Relaxed structures: Pb8S3Se3Te2

In Pb8S3Se3Te2, one Pb atom in 16 (site 1 of 8) was replaced by Al, In or Sn. All runs used one cell of 32 atoms, in which the atoms and the lattice relaxed.

Pb8S3Se3Te2 (Pm), relaxed in HSE06 (our DFT code):
{"group": "Pm", "cell": {"a": 7.557, "b": 4.367, "c": 14.511, "beta": 99.87}, "sites": [["Pb", "1a", 0.0127, 0, 0.0012], ["Pb", "1a", 0.2344, 0, 0.7559], ["Pb", "1a", 0.4887, 0, 0.5064], ["Pb", "1a", 0.7692, 0, 0.2399], ["Pb", "1b", 0.014, 0.5, 0.496], ["Pb", "1b", 0.2306, 0.5, 0.2518], ["Pb", "1b", 0.4977, 0.5, 0.0106], ["Pb", "1b", 0.7657, 0.5, 0.7446], ["S", "1a", 0.1221, 0, 0.3727], ["S", "1b", 0.1241, 0.5, 0.8781], ["S", "1b", 0.8716, 0.5, 0.1163], ["Se", "1a", 0.3753, 0, 0.133], ["Se", "1a", 0.8715, 0, 0.6146], ["Se", "1b", 0.3754, 0.5, 0.6337], ["Te", "1a", 0.6241, 0, 0.8744], ["Te", "1b", 0.6229, 0.5, 0.371]]}

Pb8S3Se3Te2 (Pm), relaxed in HISS+SOC (our DFT code):
{"group": "Pm", "cell": {"a": 7.509, "b": 4.34, "c": 14.755, "beta": 98.48}, "sites": [["Pb", "1a", 0.0129, 0, 0.0091], ["Pb", "1a", 0.2358, 0, 0.7615], ["Pb", "1a", 0.5021, 0, 0.517], ["Pb", "1a", 0.7817, 0, 0.2534], ["Pb", "1b", 0.0184, 0.5, 0.5033], ["Pb", "1b", 0.2398, 0.5, 0.2569], ["Pb", "1b", 0.5206, 0.5, 0.0204], ["Pb", "1b", 0.78, 0.5, 0.7553], ["S", "1a", 0.111, 0, 0.3644], ["S", "1b", 0.1081, 0.5, 0.8635], ["S", "1b", 0.869, 0.5, 0.1059], ["Se", "1a", 0.3619, 0, 0.1243], ["Se", "1a", 0.8667, 0, 0.6095], ["Se", "1b", 0.3615, 0.5, 0.6219], ["Te", "1a", 0.6141, 0, 0.8692], ["Te", "1b", 0.6164, 0.5, 0.3644]]}

Pb8S3Se3Te2 (Pm), relaxed in LDA (CP2K):
{"group": "Pm", "cell": {"a": 7.344, "b": 4.257, "c": 14.151, "beta": 99.65}, "sites": [["Pb", "1a", 0.0128, 0, 0.0036], ["Pb", "1a", 0.2328, 0, 0.7573], ["Pb", "1a", 0.4897, 0, 0.5092], ["Pb", "1a", 0.773, 0, 0.2428], ["Pb", "1b", 0.0175, 0.5, 0.4982], ["Pb", "1b", 0.2311, 0.5, 0.2531], ["Pb", "1b", 0.5019, 0.5, 0.0131], ["Pb", "1b", 0.7734, 0.5, 0.7475], ["S", "1a", 0.1199, 0, 0.3709], ["S", "1b", 0.1208, 0.5, 0.8753], ["S", "1b", 0.8689, 0.5, 0.1118], ["Se", "1a", 0.3732, 0, 0.1319], ["Se", "1a", 0.8692, 0, 0.6116], ["Se", "1b", 0.373, 0.5, 0.6324], ["Te", "1a", 0.6216, 0, 0.8723], ["Te", "1b", 0.621, 0.5, 0.3689]]}

Al substituting for Pb (site 1 of 8) in Pb8S3Se3Te2 (Pm), 1 in 16, relaxed in r2SCAN (our DFT code):
32
Lattice="7.5156 -4.3914 0.0412 -7.5156 -4.3914 -0.0412 2.4274 4.3914 -14.2451" pbc="T T T"
Pb 2.497 0 -14.173
Pb 6.048 -2.198 -14.132
Al -4.768 0 -14.054
Pb 6.048 2.198 -14.132
S 1.467 -2.631 -12.885
S 1.467 2.631 -12.885
Se -2.801 0 -12.479
Se 4.917 0 -12.342
Pb 0.183 -4.391 -11.018
Pb 3.489 -2.232 -10.735
Pb 0.167 0 -10.659
Pb 3.489 2.232 -10.735
Te -1.288 -2.185 -9.051
Te 6.228 -2.206 -9.01
S 2.336 0 -8.958
S 2.447 -4.391 -8.93
Pb -6.209 -2.185 -7.242
Pb 1.306 -2.206 -7.2
Pb 4.867 -4.391 -7.078
Pb -2.578 -4.391 -7.028
Se -0.093 -4.391 -5.539
Se -0.022 0 -5.486
Se -3.798 -2.151 -5.202
Se 3.718 -2.24 -5.161
Pb -1.181 -2.157 -3.651
Pb 2.523 -4.391 -3.6
Pb 6.335 -2.234 -3.61
Pb 2.239 0 -3.277
Te -2.49 -4.391 -1.795
Te 4.969 -4.391 -1.738
S 1.091 -7.035 -1.312
S 1.091 -1.747 -1.312

Al substituting for Pb (site 1 of 8) in Pb8S3Se3Te2 (Pm), 1 in 16, relaxed in PBEsol (our DFT code):
32
Lattice="7.4031 -4.3241 0.0092 -7.4031 -4.3241 -0.0092 2.4504 4.3241 -14.0068" pbc="T T T"
Pb 2.549 0 -13.979
Pb 6.04 -2.171 -13.883
Al -4.796 0 -13.907
Pb 6.04 2.171 -13.883
S 1.429 -2.526 -12.673
S 1.429 2.526 -12.673
Se -2.774 0 -12.302
Se 4.903 0 -12.117
Pb 0.218 -4.324 -10.777
Pb 3.461 -2.188 -10.562
Pb 3.461 2.188 -10.562
Pb 0.17 0 -10.541
Te -1.244 -2.155 -8.884
Te 6.159 -2.169 -8.875
S 2.452 -4.324 -8.773
S 2.367 0 -8.818
Pb -6.059 -2.155 -7.076
Pb 1.344 -2.169 -7.067
Pb 4.815 -4.324 -6.953
Pb -2.533 -4.324 -6.889
Se 0.01 -4.324 -5.405
Se 0.01 0 -5.406
Se 3.681 -2.194 -5.061
Se -3.722 -2.13 -5.071
Pb -1.065 -6.516 -3.532
Pb 2.488 -4.324 -3.483
Pb -1.065 -2.132 -3.532
Pb 2.25 0 -3.313
Te -2.454 -4.324 -1.758
Te 5.034 -4.324 -1.651
S 1.052 -6.876 -1.364
S 1.052 -1.772 -1.364

Al substituting for Pb (site 1 of 8) in Pb8S3Se3Te2 (Pm), 1 in 16, relaxed in HSE06 (our DFT code):
32
Lattice="7.5347 -4.3806 0.0394 -7.5347 -4.3806 -0.0394 2.4368 4.3806 -14.2192" pbc="T T T"
Pb 6.039 -2.195 -14.114
Pb 2.486 0 -14.127
Pb 6.039 2.195 -14.114
Al -4.771 0 -14.015
S 1.493 -2.626 -12.847
S 1.493 2.626 -12.847
Se -2.799 0 -12.455
Se 4.927 0 -12.337
Pb 0.189 -4.381 -11.009
Pb 3.505 -2.237 -10.713
Pb 3.505 2.237 -10.713
Pb 0.173 0 -10.631
Te -1.281 -2.177 -9.035
Te 6.254 -2.204 -8.995
S 2.334 0 -8.951
S 2.449 -4.381 -8.932
Pb -6.234 -2.188 -7.23
Pb 1.301 -2.193 -7.191
Pb 4.884 -4.381 -7.075
Pb -2.544 -4.381 -7.019
Se -0.085 -4.381 -5.521
Se -0.03 0 -5.476
Se 3.738 -2.235 -5.167
Se -3.797 -2.146 -5.207
Pb -1.215 -2.152 -3.652
Pb 2.571 -4.381 -3.608
Pb 6.319 -2.229 -3.613
Pb 2.231 0 -3.255
Te -2.506 -4.381 -1.791
Te 4.998 -4.381 -1.719
S 1.098 -7.019 -1.296
S 1.098 -1.742 -1.296

Al substituting for Pb (site 1 of 8) in Pb8S3Se3Te2 (Pm), 1 in 16, relaxed in LDA (CP2K):
32
Lattice="7.285 -4.2679 0.0215 -7.285 -4.2679 -0.0215 2.3878 4.2679 -13.7993" pbc="T T T"
Pb 2.493 0 -13.78
Pb -1.355 -2.124 -13.689
Pb 5.93 -2.144 -13.667
Al -4.75 0 -13.721
S 1.369 -2.478 -12.47
S 1.369 2.478 -12.47
Se -2.743 0 -12.12
Se 4.802 0 -11.931
Pb 0.187 -4.268 -10.604
Pb 3.4 -2.156 -10.398
Pb 0.162 0 -10.41
Pb 3.4 2.156 -10.398
Te -1.238 -2.12 -8.753
Te 6.046 -2.148 -8.732
S 2.311 0 -8.693
S 2.395 -4.268 -8.633
Pb -5.971 -2.126 -6.984
Pb 1.314 -2.142 -6.963
Pb -2.497 -4.268 -6.791
Pb 4.727 -4.268 -6.833
Se -0.006 -4.268 -5.339
Se 0.001 0 -5.326
Se 3.604 -2.172 -4.979
Se -3.681 -2.096 -5
Pb -1.055 -6.43 -3.49
Pb -1.055 -2.106 -3.49
Pb 2.421 -4.268 -3.402
Pb 2.224 0 -3.28
Te -2.416 -4.268 -1.733
Te 4.939 -4.268 -1.628
S 1.041 -6.772 -1.362
S 1.041 -1.764 -1.362

In substituting for Pb (site 1 of 8) in Pb8S3Se3Te2 (Pm), 1 in 16, relaxed in r2SCAN (our DFT code):
32
Lattice="7.5347 -4.3735 -0.0004 -7.5347 -4.3735 0.0004 2.5123 4.3735 -14.3035" pbc="T T T"
Pb 2.595 0 -14.276
Pb 6.159 -2.192 -14.219
Pb 6.159 2.192 -14.219
S 1.291 -2.153 -12.579
S 1.291 2.153 -12.579
Se -2.654 0 -12.446
Se 5.02 0 -12.36
Pb 0.172 -4.374 -10.953
Pb 0.142 0 -11.003
Pb 3.571 -2.179 -10.75
Pb 3.571 2.179 -10.75
Te -1.251 -2.198 -8.966
Te 6.283 -2.176 -8.967
S 2.472 0 -8.96
S 2.506 -4.374 -8.93
Pb -6.169 -2.187 -7.238
Pb 1.366 -2.187 -7.238
Pb 4.896 -4.374 -7.134
Pb 4.922 0 -7.148
Se 0.043 -4.374 -5.458
Se 0.011 0 -5.48
Se -3.782 -2.154 -5.163
Se 3.753 -2.219 -5.164
Pb -1.151 -6.563 -3.7
Pb -1.151 -2.184 -3.7
Pb 2.461 -4.374 -3.492
Pb 2.379 0 -3.518
Te -2.496 -4.374 -1.762
Te 5.129 -4.374 -1.683
S 1.252 -6.647 -1.618
S 1.252 -2.1 -1.618
In -7.331 -4.374 -0.089

In substituting for Pb (site 1 of 8) in Pb8S3Se3Te2 (Pm), 1 in 16, relaxed in PBEsol (our DFT code):
32
Lattice="7.4359 -4.3152 -0.0002 -7.4359 -4.3152 0.0002 2.4791 4.3152 -14.0783" pbc="T T T"
Pb 6.102 -2.157 -13.963
In -4.855 0 -14.047
Pb 2.565 0 -14.044
Pb 6.102 2.157 -13.963
S 1.283 -2.192 -12.475
S 1.283 2.192 -12.475
Se -2.592 0 -12.253
Se 4.95 0 -12.177
Pb 0.149 0 -10.785
Pb 0.18 -4.315 -10.732
Pb 3.528 -2.154 -10.557
Pb 3.528 2.154 -10.557
Te 6.205 -2.168 -8.868
Te -1.231 -2.147 -8.868
S 2.472 -4.315 -8.815
S 2.436 0 -8.849
Pb -6.069 -2.16 -7.101
Pb 1.367 -2.155 -7.101
Pb 4.828 -4.315 -6.968
Pb 4.851 0 -6.968
Se 0.035 -4.315 -5.419
Se 0.007 0 -5.437
Se 3.706 -2.167 -5.112
Se -3.73 -2.148 -5.112
Pb -1.088 -6.473 -3.601
Pb -1.088 -2.157 -3.601
Pb 2.372 -4.315 -3.373
Pb 2.319 0 -3.428
Te -2.475 -4.315 -1.765
Te 5.04 -4.315 -1.706
S 1.22 -6.52 -1.645
S 1.22 -2.11 -1.645

In substituting for Pb (site 1 of 8) in Pb8S3Se3Te2 (Pm), 1 in 16, relaxed in HSE06 (our DFT code):
32
Lattice="7.5306 -4.3693 -0.008 -7.5306 -4.3693 0.008 2.5255 4.3693 -14.297" pbc="T T T"
Pb 2.599 0 -14.256
Pb 6.175 -2.189 -14.215
Pb 6.175 2.189 -14.215
S 1.287 -2.119 -12.547
S 1.287 2.119 -12.547
Se -2.657 0 -12.446
Se 5.029 0 -12.357
Pb 0.134 0 -10.991
Pb 0.185 -4.369 -10.946
Pb 3.571 -2.169 -10.746
Pb 3.571 2.169 -10.746
Te -1.25 -2.207 -8.953
Te 6.281 -2.163 -8.961
S 2.508 -4.369 -8.926
S 2.483 0 -8.949
Pb -6.169 -2.178 -7.226
Pb 1.362 -2.191 -7.234
Pb 4.917 0 -7.161
Pb 4.912 -4.369 -7.146
Se 0.013 0 -5.474
Se 0.06 -4.369 -5.439
Se -3.771 -2.154 -5.158
Se 3.759 -2.215 -5.166
Pb -1.146 -6.555 -3.696
Pb -1.146 -2.184 -3.696
Pb 2.49 -4.369 -3.519
Pb 2.397 0 -3.532
Te -2.496 -4.369 -1.758
Te 5.143 -4.369 -1.675
S 1.255 -6.64 -1.614
S 1.255 -2.099 -1.614
In -7.281 -4.369 -0.142

In substituting for Pb (site 1 of 8) in Pb8S3Se3Te2 (Pm), 1 in 16, relaxed in LDA (CP2K):
32
Lattice="7.3163 -4.2518 0.006 -7.3163 -4.2518 -0.006 2.4274 4.2518 -13.8865" pbc="T T T"
In -4.784 0 -13.863
Pb 2.517 0 -13.859
Pb 5.992 -2.124 -13.771
Pb 5.992 2.124 -13.771
S 1.256 -2.163 -12.304
S 1.256 2.163 -12.304
Se -2.548 0 -12.077
Se 4.856 0 -12.005
Pb 0.159 -4.252 -10.585
Pb 0.144 0 -10.649
Pb 3.468 -2.123 -10.412
Pb 3.468 2.123 -10.412
S 2.422 -4.252 -8.69
Te -1.217 -2.113 -8.744
Te 6.1 -2.139 -8.738
S 2.392 0 -8.723
Pb -5.98 -2.128 -7.011
Pb 1.336 -2.124 -7.005
Pb 4.745 -4.252 -6.87
Pb 4.771 0 -6.878
Se 0 0 -5.362
Se 0.022 -4.252 -5.349
Se -3.676 -2.115 -5.043
Se 3.641 -2.137 -5.037
Pb -1.084 -6.378 -3.562
Pb -1.084 -2.126 -3.562
Pb 2.287 0 -3.388
Pb 2.334 -4.252 -3.33
Te -2.436 -4.252 -1.737
Te 4.944 -4.252 -1.683
S 1.2 -6.43 -1.616
S 1.199 -2.073 -1.616

Sn substituting for Pb (site 1 of 8) in Pb8S3Se3Te2 (Pm), 1 in 16, relaxed in r2SCAN (our DFT code):
32
Lattice="7.5497 -4.3812 0.0286 -7.5497 -4.3812 -0.0286 2.4626 4.3812 -14.4044" pbc="T T T"
Pb 6.097 -2.208 -14.335
Pb 2.501 0 -14.337
Pb 6.097 2.208 -14.335
S 1.242 -2.091 -12.62
S 1.242 2.091 -12.62
Se -2.576 0 -12.462
Se 5.002 0 -12.417
Pb 0.07 0 -11.059
Pb 7.648 0 -11.05
Pb 3.545 -2.192 -10.839
Pb 3.545 2.192 -10.839
S 2.512 -4.381 -8.964
Te -1.278 -2.229 -9.012
Te 6.272 -2.153 -8.984
S 2.516 0 -8.942
Pb -6.221 -2.191 -7.333
Pb 1.329 -2.19 -7.305
Pb 4.86 -4.381 -7.23
Pb 4.849 0 -7.23
Se 0.03 -4.381 -5.474
Se 0.022 0 -5.498
Se 3.749 -2.235 -5.18
Se -3.8 -2.146 -5.208
Pb -1.208 -2.182 -3.781
Pb 6.342 -2.199 -3.752
Pb 2.435 -4.381 -3.623
Pb 2.37 0 -3.552
Te -2.48 -4.381 -1.771
Te 5.085 -4.381 -1.703
S 1.265 -6.722 -1.593
S 1.265 -2.041 -1.593
Sn -7.364 -4.381 -0.176

Sn substituting for Pb (site 1 of 8) in Pb8S3Se3Te2 (Pm), 1 in 16, relaxed in PBEsol (our DFT code):
32
Lattice="7.4454 -4.3159 0.0101 -7.4454 -4.3159 -0.0101 2.4627 4.3159 -14.1257" pbc="T T T"
Pb 2.553 0 -14.095
Pb 6.091 -2.161 -14.008
Pb 6.091 2.161 -14.008
S 1.246 -2.158 -12.486
S 1.246 2.158 -12.486
Se -2.538 0 -12.24
Se 4.941 0 -12.2
Pb 0.169 -4.316 -10.788
Pb 0.145 0 -10.814
Pb 3.528 -2.159 -10.596
Pb 3.528 2.159 -10.596
Te -1.249 -2.162 -8.881
Te 6.197 -2.154 -8.871
S 2.464 -4.316 -8.835
S 2.461 0 -8.836
Pb -6.091 -2.16 -7.146
Pb 1.354 -2.156 -7.136
Pb 4.832 -4.316 -7.011
Pb 4.83 0 -7.02
Se 0.007 -4.316 -5.433
Se -0.001 0 -5.443
Se 3.704 -2.176 -5.111
Se -3.741 -2.14 -5.122
Pb -1.115 -6.475 -3.634
Pb -1.115 -2.157 -3.634
Pb 2.36 -4.316 -3.463
Pb 2.334 0 -3.458
Te -2.476 -4.316 -1.759
Te 4.995 -4.316 -1.723
S 1.221 -6.542 -1.633
S 1.221 -2.09 -1.633
Sn -7.325 -4.316 -0.04

Sn substituting for Pb (site 1 of 8) in Pb8S3Se3Te2 (Pm), 1 in 16, relaxed in HSE06 (our DFT code):
32
Lattice="7.551 -4.3782 0.022 -7.551 -4.3782 -0.022 2.4755 4.3782 -14.3511" pbc="T T T"
Pb 6.109 -2.209 -14.279
Pb 6.109 2.209 -14.279
Pb 2.486 0 -14.24
S 1.256 -2.075 -12.575
S 1.256 2.075 -12.575
Se -2.559 0 -12.43
Se 5.016 0 -12.391
Pb 0.079 0 -11.009
Pb 7.65 0 -10.986
Pb 3.552 -2.187 -10.783
Pb 3.552 2.187 -10.783
Te -1.27 -2.232 -8.987
Te 6.281 -2.146 -8.965
S 2.517 -4.378 -8.947
S 2.533 0 -8.925
Pb -6.227 -2.184 -7.287
Pb 1.324 -2.194 -7.265
Pb 4.874 -4.378 -7.187
Pb 4.861 0 -7.208
Se 0.037 -4.378 -5.468
Se 0.019 0 -5.491
Se 3.761 -2.242 -5.184
Se -3.79 -2.137 -5.205
Pb -1.213 -2.177 -3.757
Pb 6.338 -2.202 -3.735
Pb 2.457 -4.378 -3.621
Pb 2.364 0 -3.504
Te -2.479 -4.378 -1.778
Te 5.089 -4.378 -1.716
S 1.279 -6.737 -1.6
S 1.279 -2.02 -1.6
Sn -7.353 -4.378 -0.165

Sn substituting for Pb (site 1 of 8) in Pb8S3Se3Te2 (Pm), 1 in 16, relaxed in HISS+SOC (our DFT code):
32
Lattice="7.4699 -4.3443 0.0721 -7.4699 -4.3443 -0.0721 2.3544 4.3443 -14.6164" pbc="T T T"
Pb 2.371 0 -14.599
S 1.2 -2.057 -12.721
S 1.2 2.057 -12.721
Se -2.612 0 -12.625
Se 4.891 0 -12.516
Pb -0.024 0 -11.277
Pb 7.44 0 -11.256
Pb 3.454 -2.171 -11.067
Pb 3.454 2.171 -11.067
Te -1.288 -2.215 -9.107
S 2.468 -4.344 -8.976
Te 6.182 -2.129 -9.035
S 2.452 0 -8.99
Pb 1.272 -2.179 -7.469
Pb 1.272 2.179 -7.469
Pb 4.734 -4.344 -7.418
Pb 4.722 0 -7.395
Se 0.023 -4.344 -5.486
Se 0.033 0 -5.472
Se -3.784 -2.133 -5.266
Se 3.686 -2.212 -5.194
Pb -1.257 -2.161 -3.923
Pb 6.213 -2.183 -3.851
Pb 2.388 -4.344 -3.734
Pb 2.325 0 -3.676
Te -2.439 -4.344 -1.74
Te 5.035 -4.344 -1.66
S 1.253 -6.68 -1.529
S 1.253 -2.009 -1.529
Sn -7.3 -4.344 -0.23
Pb 3.556 -6.538 -0.016
Pb 3.556 -2.151 -0.016

Sn substituting for Pb (site 1 of 8) in Pb8S3Se3Te2 (Pm), 1 in 16, relaxed in LDA (CP2K):
32
Lattice="7.3318 -4.252 0.0195 -7.3318 -4.252 -0.0195 2.4072 4.252 -13.9563" pbc="T T T"
Pb 5.945 -2.128 -13.874
Pb 5.945 2.128 -13.874
S 1.227 -2.131 -12.301
S 1.227 2.131 -12.301
Se -2.497 0 -12.064
Se 4.86 0 -12.024
Pb 0.13 -4.252 -10.69
Pb 0.114 0 -10.722
Pb 3.458 -2.126 -10.489
Pb 3.458 2.126 -10.489
Te -1.229 -2.124 -8.752
S 2.435 -4.252 -8.694
Te 6.103 -2.128 -8.732
S 2.434 0 -8.688
Pb -6.014 -2.128 -7.088
Pb 1.318 -2.124 -7.069
Pb 4.732 -4.252 -6.958
Pb 4.735 0 -6.972
Se 0.015 -4.252 -5.335
Se 0.009 0 -5.346
Se -3.686 -2.115 -5.045
Se 3.646 -2.137 -5.025
Pb -1.136 -2.126 -3.632
Pb 6.195 -2.126 -3.613
Pb 2.315 -4.252 -3.449
Pb 2.301 0 -3.449
Te -2.428 -4.252 -1.711
Te 4.924 -4.252 -1.67
S 1.218 -6.43 -1.584
S 1.218 -2.074 -1.584
Sn -7.223 -4.252 -0.055
Pb 0.097 -4.252 -0.001
